Relaxed structures: Co2Ag3Cu3

In Co2Ag3Cu3, every Cu atom was replaced by Ni, Ru or Ir. Each began in the structure of Co2Ag3Cu3, and the atoms and the lattice relaxed within its symmetry.

Co2Ag3Ir3 (Amm2), held on the lattice of Co2Ag3Cu3, spin-polarized, relaxed in PBEsol:
{"group": "Amm2", "cell": {"a": 2.667, "b": 11.789, "c": 6.707}, "sites": [["Ag", "2a", 0, 0, 0.2865], ["Ag", "4e", 0.5, 0.1131, 0.9845], ["Co", "4e", 0.5, 0.1476, 0.5241], ["Ir", "2a", 0, 0, 0.6876], ["Ir", "4d", 0, 0.2368, 0.2544]]}
